Relaxed structures: Fe5PtPd2Ni2

The amount of Co in Fe5PtPd2Ni2 was varied, by putting it in place of one Fe atom (next to 4 Fe, 4 Ni and 4 Pd) in cells of 20 and 10 atoms. In each cell the atoms and the lattice relaxed.

Fe5PtPd2Ni2 (P4mm), spin-polarized, relaxed in PBEsol:
{"group": "P4mm", "cell": {"a": 2.618, "c": 18.0}, "sites": [["Fe", "1a", 0, 0, 0.0054], ["Fe", "1a", 0, 0, 0.2156], ["Fe", "1a", 0, 0, 0.3997], ["Fe", "1a", 0, 0, 0.5841], ["Fe", "1a", 0, 0, 0.7953], ["Ni", "1b", 0.5, 0.5, 0.3077], ["Ni", "1b", 0.5, 0.5, 0.4915], ["Pd", "1b", 0.5, 0.5, 0.1105], ["Pd", "1b", 0.5, 0.5, 0.9006], ["Pt", "1b", 0.5, 0.5, 0.6897]]}

Fe5PtPd2Ni2 (P4mm), spin-polarized, relaxed in HSE06:
{"group": "P4mm", "cell": {"a": 2.724, "c": 17.897}, "sites": [["Fe", "1a", 0, 0, 0.005], ["Fe", "1a", 0, 0, 0.217], ["Fe", "1a", 0, 0, 0.4006], ["Fe", "1a", 0, 0, 0.584], ["Fe", "1a", 0, 0, 0.7934], ["Ni", "1b", 0.5, 0.5, 0.314], ["Ni", "1b", 0.5, 0.5, 0.4876], ["Pd", "1b", 0.5, 0.5, 0.1108], ["Pd", "1b", 0.5, 0.5, 0.9], ["Pt", "1b", 0.5, 0.5, 0.6876]]}

Co substituting for Fe (next to 4 Fe, 4 Ni and 4 Pd) in Fe5PtPd2Ni2 (P4mm), 10% Co, spin-polarized, relaxed in PBEsol:
20
Lattice="-2.6116 2.6116 0 -2.6116 -2.6116 0 2.6116 0 18.015" pbc="T T T"
Fe -2.612 0 0.112
Fe 0 0 0.104
Pd -1.306 -1.306 2.004
Pd -1.306 1.306 2.004
Fe -2.612 0 3.887
Co 0 0 3.882
Ni -1.306 -1.306 5.518
Ni -1.306 1.306 5.518
Fe -2.612 0 7.193
Fe 0 0 7.192
Ni -1.306 -1.306 8.849
Ni -1.306 1.306 8.849
Fe -2.612 0 10.519
Fe 0 0 10.519
Pt -1.306 -1.306 12.427
Pt -1.306 1.306 12.427
Fe -2.612 0 14.331
Fe 0 0 14.333
Pd -1.306 -1.306 16.233
Pd -1.306 1.306 16.233

Co substituting for Fe (next to 4 Fe, 4 Ni and 4 Pd) in Fe5PtPd2Ni2 (P4mm), 20% Co, spin-polarized, relaxed in PBEsol:
10
Lattice="2.6103 0 0 0 2.6103 0 0 0 17.9888" pbc="T T T"
Fe 0 0 0.118
Pd 1.305 1.305 2.02
Co 0 0 3.884
Ni 1.305 1.305 5.484
Fe 0 0 7.175
Ni 1.305 1.305 8.828
Fe 0 0 10.501
Pt 1.305 1.305 12.409
Fe 0 0 14.314
Pd 1.305 1.305 16.217

Co substituting for Fe (next to 4 Fe, 4 Ni and 4 Pd) in Fe5PtPd2Ni2 (P4mm), 20% Co, spin-polarized, relaxed in HSE06:
10
Lattice="2.7519 0 0 0 2.7519 0 0 0 17.6104" pbc="T T T"
Fe 0 0 0.119
Pd 1.376 1.376 1.983
Co 0 0 3.841
Ni 1.376 1.376 5.57
Fe 0 0 7.021
Ni 1.376 1.376 8.493
Fe 0 0 10.254
Pt 1.376 1.376 12.111
Fe 0 0 13.984
Pd 1.376 1.376 15.871
